Relaxed structures: CaSiO3

In CaSiO3, one Si atom in 7 was replaced by Be, Ru or Ir. All runs used one cell of 35 atoms, in which the atoms and the lattice relaxed.

Be substituting for Si in CaSiO3 (Pm-3m), 1 in 7, spin-polarized, relaxed in r2SCAN:
{"group": "R-3", "cell": {"a": 13.402, "c": 6.206}, "sites": [["Be", "3b", 0, 0, 0.5], ["Ca", "3a", 0, 0, 0], ["Ca", "18f", 0.0462, 0.2319, 0.6636], ["O", "9e", 0, 0.5, 0], ["O", "18f", 0.0222, 0.6192, 0.3307], ["O", "18f", 0.0243, 0.1233, 0.3271], ["O", "18f", 0.0728, 0.8565, 0.9985], ["Si", "18f", 0.0468, 0.238, 0.167]]}

Be substituting for Si in CaSiO3 (Pm-3m), 1 in 7, spin-polarized, relaxed in PBEsol:
{"group": "R-3", "cell": {"a": 13.393, "c": 6.201}, "sites": [["Be", "3b", 0, 0, 0.5], ["Ca", "3a", 0, 0, 0], ["Ca", "18f", 0.046, 0.2312, 0.6634], ["O", "9e", 0, 0.5, 0], ["O", "18f", 0.0223, 0.6192, 0.3307], ["O", "18f", 0.0242, 0.1228, 0.3277], ["O", "18f", 0.0729, 0.8566, 0.9986], ["Si", "18f", 0.0467, 0.2378, 0.1673]]}

Be substituting for Si in CaSiO3 (Pm-3m), 1 in 7, spin-polarized, relaxed in r2SCAN+rVV10:
{"group": "R-3", "cell": {"a": 13.372, "c": 6.193}, "sites": [["Be", "3b", 0, 0, 0.5], ["Ca", "3a", 0, 0, 0], ["Ca", "18f", 0.0462, 0.232, 0.6636], ["O", "9e", 0, 0.5, 0], ["O", "18f", 0.0223, 0.6192, 0.3309], ["O", "18f", 0.0243, 0.1231, 0.3273], ["O", "18f", 0.0728, 0.8565, 0.9986], ["Si", "18f", 0.0467, 0.2379, 0.167]]}

Ru substituting for Si in CaSiO3 (Pm-3m), 1 in 7, spin-polarized, relaxed in r2SCAN:
{"group": "R-3", "cell": {"a": 13.533, "c": 6.282}, "sites": [["Ca", "3a", 0, 0, 0], ["Ca", "18f", 0.0477, 0.2389, 0.6689], ["O", "9e", 0, 0.5, 0], ["O", "18f", 0.0227, 0.6205, 0.3319], ["O", "18f", 0.0246, 0.1264, 0.3185], ["O", "18f", 0.0739, 0.8558, 0.9977], ["Ru", "3b", 0, 0, 0.5], ["Si", "18f", 0.0489, 0.2417, 0.1621]]}

Ru substituting for Si in CaSiO3 (Pm-3m), 1 in 7, spin-polarized, relaxed in PBEsol:
{"group": "R-3", "cell": {"a": 13.526, "c": 6.273}, "sites": [["Ca", "3a", 0, 0, 0], ["Ca", "18f", 0.0477, 0.2389, 0.6686], ["O", "9e", 0, 0.5, 0], ["O", "18f", 0.0228, 0.6206, 0.3322], ["O", "18f", 0.0247, 0.1263, 0.3193], ["O", "18f", 0.074, 0.8559, 0.9973], ["Ru", "3b", 0, 0, 0.5], ["Si", "18f", 0.0488, 0.2416, 0.1622]]}

Ru substituting for Si in CaSiO3 (Pm-3m), 1 in 7, spin-polarized, relaxed in r2SCAN+rVV10:
{"group": "R-3", "cell": {"a": 13.504, "c": 6.268}, "sites": [["Ca", "3a", 0, 0, 0], ["Ca", "18f", 0.0476, 0.2388, 0.6687], ["O", "9e", 0, 0.5, 0], ["O", "18f", 0.0228, 0.6205, 0.3322], ["O", "18f", 0.0246, 0.1264, 0.3186], ["O", "18f", 0.0738, 0.8558, 0.9978], ["Ru", "3b", 0, 0, 0.5], ["Si", "18f", 0.0488, 0.2418, 0.162]]}

Ir substituting for Si in CaSiO3 (Pm-3m), 1 in 7, spin-polarized, relaxed in r2SCAN:
{"group": "R-3", "cell": {"a": 13.529, "c": 6.304}, "sites": [["Ca", "3a", 0, 0, 0], ["Ca", "18f", 0.0476, 0.2388, 0.6709], ["Ir", "3b", 0, 0, 0.5], ["O", "9e", 0, 0.5, 0], ["O", "18f", 0.0237, 0.6213, 0.3292], ["O", "18f", 0.0267, 0.1264, 0.314], ["O", "18f", 0.0746, 0.855, 0.9957], ["Si", "18f", 0.0493, 0.2424, 0.1626]]}

Ir substituting for Si in CaSiO3 (Pm-3m), 1 in 7, spin-polarized, relaxed in PBEsol:
{"group": "R-3", "cell": {"a": 13.523, "c": 6.298}, "sites": [["Ca", "3a", 0, 0, 0], ["Ca", "18f", 0.0476, 0.239, 0.6708], ["Ir", "3b", 0, 0, 0.5], ["O", "9e", 0, 0.5, 0], ["O", "18f", 0.0245, 0.622, 0.3272], ["O", "18f", 0.0299, 0.1268, 0.3132], ["O", "18f", 0.0754, 0.8549, 0.9928], ["Si", "18f", 0.0493, 0.2423, 0.1631]]}

Ir substituting for Si in CaSiO3 (Pm-3m), 1 in 7, spin-polarized, relaxed in r2SCAN+rVV10:
{"group": "R-3", "cell": {"a": 13.5, "c": 6.291}, "sites": [["Ca", "3a", 0, 0, 0], ["Ca", "18f", 0.0475, 0.2386, 0.6706], ["Ir", "3b", 0, 0, 0.5], ["O", "9e", 0, 0.5, 0], ["O", "18f", 0.0237, 0.6213, 0.3295], ["O", "18f", 0.0266, 0.1264, 0.3141], ["O", "18f", 0.0745, 0.855, 0.9959], ["Si", "18f", 0.0493, 0.2424, 0.1624]]}
